Cu3Ir (Pm-3m)

This crystal was derived from Ir (Fm-3m) by replacing 75% of the Ir by Cu in an ordered pattern.

VASP relaxed the cell in r2SCAN, with PBE PAW potentials (Cu, Ir), a 500 eV cutoff, Gaussian smearing of 0.1 eV. A copy was also relaxed with PBEsol (Quantum ESPRESSO) and the machine-learned potential PET-MAD-S 1.6.

Computing times, on virtual CPUs of a shared server
Method | k-points | One run
r2SCAN (VASP) | 11×11×11 | not given
r2SCAN (GPAW) | 11×11×11 | 2 min on 2 CPUs
PBEsol (Quantum ESPRESSO) | 11×11×11 | not given
PET-MAD-S 1.6 | n/a | under 1 s on 1 CPU
One run is the wall time to compute the 4-atom cell from scratch, at fixed geometry with those k-points, plus any analysis of its bands, orbitals and charges, which differs between methods.

The density of states is a broadened average over interpolated bands, and can be 20% or more from the value at the Fermi level itself.

data_Cu3Ir
_symmetry_space_group_name_H-M 'Pm-3m'
_symmetry_Int_Tables_number 221
_cell_length_a 3.663
_cell_length_b 3.663
_cell_length_c 3.663
_cell_angle_alpha 90
_cell_angle_beta 90
_cell_angle_gamma 90
loop_
_atom_site_label
_atom_site_fract_x
_atom_site_fract_y
_atom_site_fract_z
Cu1 0 0 0.5
Ir1 0.5 0.5 0.5

Property | r2SCAN | PBEsol | PET-MAD-S 1.6
Formation energy (eV/atom) | 0.103 | 0.124 | 0.066
Volume per atom (Å³) | 12.28 | 12.05 | 12.21
Bulk modulus (GPa) | n/a | 223 | 191
Density of states within 0.4 eV of E_F (states/eV per atom) | 0.66 | 0.71 | n/a
Shear modulus (GPa) | n/a | 66 | 75
Debye temperature from elasticity (K) | n/a | 327 | 349

It has no band gap in r2SCAN, and the states at the Fermi level are mainly Ir d and Cu d.

At 0 K, PBEsol finds no imaginary vibration at the zone centre. In r2SCAN it is unstable against its elements.